Relaxed structures: InAl4Sb5

Films of InAl4Sb5 with (11-20) faces were cut to different thicknesses. Each has the bulk's composition, and bare surfaces. Indices refer to the conventional cell of the ordered crystal (R3m). On the cubic axes of the simpler crystal in which Al and In aren't told apart, (11-20) is of the type {110}. The in-plane lattice was held at the bulk's, and all atoms relaxed.

InAl4Sb5 (R3m), relaxed in PBE (VASP):
{"group": "R3m", "cell": {"a": 4.465, "c": 54.581}, "sites": [["Al", "3a", 0, 0, 0.2007], ["Al", "3a", 0, 0, 0.5994], ["Al", "3a", 0, 0, 0.802], ["Al", "3a", 0, 0, 0.9982], ["In", "3a", 0, 0, 0.3996], ["Sb", "3a", 0, 0, 0.1512], ["Sb", "3a", 0, 0, 0.3473], ["Sb", "3a", 0, 0, 0.55], ["Sb", "3a", 0, 0, 0.7529], ["Sb", "3a", 0, 0, 0.9487]]}

The (11-20) surface of InAl4Sb5 (R3m), 4.5 Å film, relaxed in PBE (VASP):
20
Lattice="18.3695 -0.0041 0 -1.0832 7.6555 0 0 0 15.232" pbc="T T F"
Sb 4.645 1.78 6.034
Sb 0.078 6.229 6.232
Sb 12.035 0.213 6.26
Sb 15.249 3.229 6.262
Sb 7.747 4.843 6.254
Al 6.91 2.498 7.279
In 2.594 7.075 7.315
Al 14.37 0.939 7.357
Al 17.585 3.946 7.369
Al 10.079 5.576 7.357
Al 18.127 0.117 7.858
Al 10.62 1.748 7.88
In 3.136 3.247 7.915
Al 13.829 4.767 7.875
Al 6.368 6.326 7.957
Sb 8.289 1.015 8.983
Sb 0.619 2.401 8.994
Sb 11.495 4.04 8.975
Sb 14.71 7.057 8.967
Sb 4.101 5.609 9.198

The (11-20) surface of InAl4Sb5 (R3m), 6.7 Å film, relaxed in PBE (VASP):
30
Lattice="18.3695 -0.0041 0 -1.0832 7.6555 0 0 0 17.4622" pbc="T T F"
Sb 4.452 2.034 6.072
Sb 11.838 0.407 6.285
Sb 15.056 3.421 6.288
Sb 7.604 5.01 6.274
Sb -0.191 6.464 6.268
In 2.555 7.067 6.818
Al 14.351 0.941 7.034
Al 6.926 2.505 6.974
Al 17.57 3.963 7.037
Al 10.106 5.565 7.029
Sb 8.299 0.98 8.732
Al 11.016 1.325 8.732
Sb 0.636 2.424 8.729
In 3.539 2.816 8.728
Sb 11.52 4.025 8.733
Al 14.233 4.345 8.732
Sb 4.108 5.622 8.731
Al 6.813 5.913 8.732
Sb 14.69 7.054 8.731
Al -0.964 7.37 8.73
Al 14.352 0.941 10.428
Al 17.571 3.962 10.423
Al 10.106 5.565 10.436
Al 6.925 2.505 10.489
In 2.555 7.067 10.643
Sb 11.839 0.407 11.178
Sb 15.058 3.421 11.175
Sb 7.604 5.01 11.191
Sb -0.191 6.464 11.191
Sb 4.449 2.036 11.385

The (11-20) surface of InAl4Sb5 (R3m), 8.9 Å film, relaxed in PBE (VASP):
40
Lattice="18.3695 -0.0041 0 -1.0832 7.6555 0 0 0 19.6923" pbc="T T F"
Sb 4.486 2.002 5.937
Sb -0.196 6.471 6.246
Sb 11.863 0.394 6.271
Sb 15.028 3.427 6.274
Sb 7.596 5.014 6.261
In 2.511 7.14 6.921
Al 6.87 2.546 7.046
Al 17.491 4.029 7.143
Al 10.049 5.617 7.147
Al 14.319 0.992 7.16
In 3.41 2.923 8.449
Al 10.939 1.406 8.608
Al 14.135 4.44 8.623
Al 6.699 6.011 8.614
Al -1.015 7.472 8.623
Sb 8.248 1.044 8.796
Sb 0.565 2.5 8.794
Sb 11.449 4.081 8.827
Sb 4.025 5.676 8.814
Sb 14.661 7.113 8.825
Sb 11.99 0.253 10.866
Sb 4.566 1.849 10.877
Sb 15.203 3.285 10.867
Sb 7.706 4.872 10.897
Sb 0.024 6.328 10.898
Al 14.677 0.612 11.07
Al 7.24 2.183 11.078
Al -0.474 3.644 11.068
Al 10.397 5.233 11.085
In 2.869 6.751 11.242
Al 18.033 0.2 12.549
Al 10.59 1.789 12.546
Al 13.777 4.82 12.533
Al 6.328 6.374 12.646
In 3.051 3.312 12.771
Sb 8.137 1.186 13.432
Sb 0.345 2.643 13.446
Sb 11.322 4.221 13.422
Sb 14.487 7.255 13.418
Sb 3.944 5.829 13.754
